Computed properties of YScTa2Ir4Sb2P2 (Pm)

YScTa2Ir4Sb2P2 was modelled from YNbIr2Sb2 (Pmn21) by replacing Nb by Ta, then making a 1 + 1 superlattice of Y and Sc (100) planes ({110} on the underlying cubic axes), then replacing 50% of the Sb by P in an ordered pattern.

Structure relaxed by HSE06 in the program VASP. Relaxed separately: r2SCAN (VASP) and the machine-learned potential PET-OMAD-S.

Computing times, on virtual CPUs of a shared Intel Xeon server
Method | k-points | One run
HSE06 (VASP) | 4×3×2 | 13 min on 16 CPUs
r2SCAN (VASP) | 6×4×3 | 4.9 min on 2 CPUs
TPSS (VASP) | 6×4×3 | 9.5 min on 1 CPU
MVS (VASP) | 6×4×3 | 8.1 min on 1 CPU
HSE03 (VASP) | 3×2×2 | 6.8 min on 8 CPUs
PET-OMAD-S | n/a | under 1 s on 1 CPU
One run is the wall time to compute the 12-atom cell from scratch, at fixed geometry with those k-points, plus any analysis of its bands, orbitals and charges, which differs between methods. Semilocal runs correct the energies, forces and stresses of HSE06 (VASP) for a coarse k-mesh, and a single run's time leaves them out.

Spin-orbit coupling is left out of the properties listed below, though the crystal holds Ir and Sb. The formation energy's elemental references include orthorhombic P. The HSE06 k-mesh is coarse, which can put its gap about 0.05 eV off.

The crystal is monoclinic (Pm). Its primitive cell in POSCAR format:
YScTa2Ir4Sb2P2
1.0
0 0 -4.3287
-0.0142 -6.0882 0
-8.7426 -0.02 0
Sc Y Ta Sb P Ir
1 1 2 2 2 4
Direct
0 0.9998 0.8743
0.5 0.5128 0.1229
0 0.0077 0.3813
0.5 0.5063 0.6227
0 0.4955 0.8733
0 0.5111 0.3734
0.5 0.0095 0.127
0.5 0.0133 0.6295
0 0.2567 0.6158
0.5 0.7814 0.395
0 0.2194 0.1386
0.5 0.7557 0.846

Band gap (eV): HSE06 gives 1.19, r2SCAN gives 0.69
Formation energy (eV/atom): HSE06 gives −0.939, r2SCAN gives −0.848, PET-OMAD-S gives −0.689
Volume per atom (Å³): HSE06 gives 19.20, r2SCAN gives 19.48, PET-OMAD-S gives 19.16
Bulk modulus (GPa): PET-OMAD-S gives 150
Harmonic-mean electron mass (m_e): r2SCAN gives 0.311
Harmonic-mean hole mass (m_e): r2SCAN gives 0.66

At 0 K, PET-OMAD-S finds no imaginary vibration at the zone centre. Its HSE06 energy of mixing from YScTa2Ir4Sb4 and YScTa2Ir4P4 in the Pm structure is +41 meV/atom.